Computed properties of Ru3Cu2Co2 (C2/m)

Ru3Cu2Co2 was built from Ru3Rh2Co2 (C2/m; itself made from Co by substitution) by replacing Rh by Cu.

How was it computed?
The geometry is from PBEsol (VASP, 500 eV cutoff) under symmetry constraints. Values from the machine-learned potential MACE-MPA-0 follow a separate relaxation.

Computing times, on virtual CPUs of a shared Intel Xeon server
Method | k-points | One run
PBEsol (VASP) | 13×13×6 | not given
MACE-MPA-0 | n/a | under 1 s on 1 CPU
PBEsol+DMFT (w2dynamics) | 14×14×6 | 13 min on 16 CPUs
One run is the wall time to compute the 7-atom cell from scratch, at fixed geometry with those k-points, plus any analysis of its bands, orbitals and charges, which differs between methods. DMFT's k-points and times are for primitive cells, which can have fewer atoms, and one run covers its bands and all the iterations of its loop.

The density of states is a broadened average over interpolated bands, and can be 20% or more from the value at the Fermi level itself. The spins were started parallel, and another order may lie lower.

Where are the atoms?
The crystal is monoclinic (C2/m). Its primitive cell in extended XYZ format, in Å:
7
Lattice="0 -2.5877 0 -5.51 1.2939 -0.0029 2.3184 0 -5.933" pbc="T T T"
Co -2.571 -1.294 -3.394
Co -0.621 0 -2.542
Ru -4.103 0 -1.78
Ru 0 0 0
Ru 0.911 -1.294 -4.156
Cu -2.053 -1.294 -0.873
Cu -1.139 0 -5.063

What is known of its stability?
At 0 K, MACE-MPA-0 finds no imaginary vibration in a supercell of 28 atoms. In PBEsol it is unstable against its elements.

What does the calculation predict?
Formation energy (eV/atom): PBEsol gives 0.230, MACE-MPA-0 gives 0.217
Spin moment per atom (μB): PBEsol gives 0.38
Volume per atom (Å³): PBEsol gives 12.09, MACE-MPA-0 gives 12.62
Bulk modulus (GPa): MACE-MPA-0 gives 214
Density of states at E_F (states/eV per atom): PBEsol gives 1.12

It has no band gap in PBEsol, and the states at the Fermi level are mainly Ru d and Co d. Dynamical mean-field theory (PBEsol+DMFT in w2dynamics; U = 7.3 eV and J = 0.88 eV on Co d; U = 4.7 eV and J = 0.62 eV on Ru d) describes the paramagnet at 600 K. Such results depend on U and J. The paramagnet is a Fermi liquid. It has a mass enhancement of 1.6 and no large unscreened d moment.